Relaxed structures: La2ScAlO6

In La2ScAlO6, every Al atom was replaced by Ti, Ga, In or Bi. Each began in the structure of La2ScAlO6, and the atoms and the lattice relaxed within its symmetry.

La2ScAlO6 (Fm-3m), unstable to distortion according to a learned potential, relaxed in r2SCAN (VASP):
{"group": "Fm-3m", "cell": {"a": 7.823}, "sites": [["Al", "4b", 0, 0, 0.5], ["La", "8c", 0.25, 0.25, 0.25], ["O", "24e", 0, 0, 0.2606], ["Sc", "4a", 0, 0, 0]]}

La2ScAlO6 (Fm-3m), unstable to distortion according to a learned potential, relaxed in LAK (VASP):
{"group": "Fm-3m", "cell": {"a": 7.893}, "sites": [["Al", "4b", 0, 0, 0.5], ["La", "8c", 0.25, 0.25, 0.25], ["O", "24e", 0, 0, 0.2609], ["Sc", "4a", 0, 0, 0]]}

La2ScAlO6 (Fm-3m), unstable to distortion according to a learned potential, relaxed in PBE (SIESTA):
{"group": "Fm-3m", "cell": {"a": 7.874}, "sites": [["Al", "4b", 0, 0, 0.5], ["La", "8c", 0.25, 0.25, 0.25], ["O", "24e", 0, 0, 0.2596], ["Sc", "4a", 0, 0, 0]]}

La2ScTiO6 (Fm-3m), unstable to distortion according to a learned potential, relaxed in LAK (VASP):
{"group": "Fm-3m", "cell": {"a": 8.075}, "sites": [["La", "8c", 0.25, 0.25, 0.25], ["O", "24e", 0, 0, 0.2556], ["Sc", "4a", 0, 0, 0], ["Ti", "4b", 0, 0, 0.5]]}

La2ScTiO6 (Fm-3m), unstable to distortion according to a learned potential, relaxed in PBE (SIESTA):
{"group": "Fm-3m", "cell": {"a": 8.025}, "sites": [["La", "8c", 0.25, 0.25, 0.25], ["O", "24e", 0, 0, 0.2553], ["Sc", "4a", 0, 0, 0], ["Ti", "4b", 0, 0, 0.5]]}

La2ScGaO6 (Fm-3m), unstable to distortion according to a learned potential, relaxed in r2SCAN (VASP):
{"group": "Fm-3m", "cell": {"a": 7.93}, "sites": [["Ga", "4b", 0, 0, 0.5], ["La", "8c", 0.25, 0.25, 0.25], ["O", "24e", 0, 0, 0.2559], ["Sc", "4a", 0, 0, 0]]}

La2ScGaO6 (Fm-3m), unstable to distortion according to a learned potential, relaxed in LAK (VASP):
{"group": "Fm-3m", "cell": {"a": 8.006}, "sites": [["Ga", "4b", 0, 0, 0.5], ["La", "8c", 0.25, 0.25, 0.25], ["O", "24e", 0, 0, 0.2559], ["Sc", "4a", 0, 0, 0]]}

La2ScGaO6 (Fm-3m), unstable to distortion according to a learned potential, relaxed in PBE (SIESTA):
{"group": "Fm-3m", "cell": {"a": 7.989}, "sites": [["Ga", "4b", 0, 0, 0.5], ["La", "8c", 0.25, 0.25, 0.25], ["O", "24e", 0, 0, 0.2545], ["Sc", "4a", 0, 0, 0]]}

La2ScInO6 (Fm-3m), unstable to distortion according to a learned potential, relaxed in r2SCAN (VASP):
{"group": "Fm-3m", "cell": {"a": 8.195}, "sites": [["In", "4b", 0, 0, 0.5], ["La", "8c", 0.25, 0.25, 0.25], ["O", "24e", 0, 0, 0.2467], ["Sc", "4a", 0, 0, 0]]}

La2ScInO6 (Fm-3m), unstable to distortion according to a learned potential, relaxed in LAK (VASP):
{"group": "Fm-3m", "cell": {"a": 8.273}, "sites": [["In", "4b", 0, 0, 0.5], ["La", "8c", 0.25, 0.25, 0.25], ["O", "24e", 0, 0, 0.2468], ["Sc", "4a", 0, 0, 0]]}

La2ScInO6 (Fm-3m), unstable to distortion according to a learned potential, relaxed in PBE (SIESTA):
{"group": "Fm-3m", "cell": {"a": 8.255}, "sites": [["In", "4b", 0, 0, 0.5], ["La", "8c", 0.25, 0.25, 0.25], ["O", "24e", 0, 0, 0.2453], ["Sc", "4a", 0, 0, 0]]}

La2ScBiO6 (Fm-3m), unstable to distortion according to a learned potential, relaxed in LAK (VASP):
{"group": "Fm-3m", "cell": {"a": 8.588}, "sites": [["Bi", "4b", 0, 0, 0.5], ["La", "8c", 0.25, 0.25, 0.25], ["O", "24e", 0, 0, 0.238], ["Sc", "4a", 0, 0, 0]]}

La2ScBiO6 (Fm-3m), unstable to distortion according to a learned potential, relaxed in PBE (SIESTA):
{"group": "Fm-3m", "cell": {"a": 8.561}, "sites": [["Bi", "4b", 0, 0, 0.5], ["La", "8c", 0.25, 0.25, 0.25], ["O", "24e", 0, 0, 0.2369], ["Sc", "4a", 0, 0, 0]]}

La2ScTiO6 (Fm-3m), held on the lattice of La2ScAlO6, relaxed in r2SCAN (VASP):
{"group": "Fm-3m", "cell": {"a": 7.823}, "sites": [["La", "8c", 0.25, 0.25, 0.25], ["O", "24e", 0, 0, 0.2553], ["Sc", "4a", 0, 0, 0], ["Ti", "4b", 0, 0, 0.5]]}

La2ScTiO6 (Fm-3m), held on the lattice of La2ScAlO6, relaxed in PBEsol (VASP):
{"group": "Fm-3m", "cell": {"a": 7.784}, "sites": [["La", "8c", 0.25, 0.25, 0.25], ["O", "24e", 0, 0, 0.2552], ["Sc", "4a", 0, 0, 0], ["Ti", "4b", 0, 0, 0.5]]}

La2ScTiO6 (Fm-3m), held on the lattice of La2ScAlO6, relaxed in LAK (VASP):
{"group": "Fm-3m", "cell": {"a": 7.892}, "sites": [["La", "8c", 0.25, 0.25, 0.25], ["O", "24e", 0, 0, 0.2553], ["Sc", "4a", 0, 0, 0], ["Ti", "4b", 0, 0, 0.5]]}

La2ScTiO6 (Fm-3m), held on the lattice of La2ScAlO6, relaxed in PBE (SIESTA):
{"group": "Fm-3m", "cell": {"a": 7.874}, "sites": [["La", "8c", 0.25, 0.25, 0.25], ["O", "24e", 0, 0, 0.255], ["Sc", "4a", 0, 0, 0], ["Ti", "4b", 0, 0, 0.5]]}
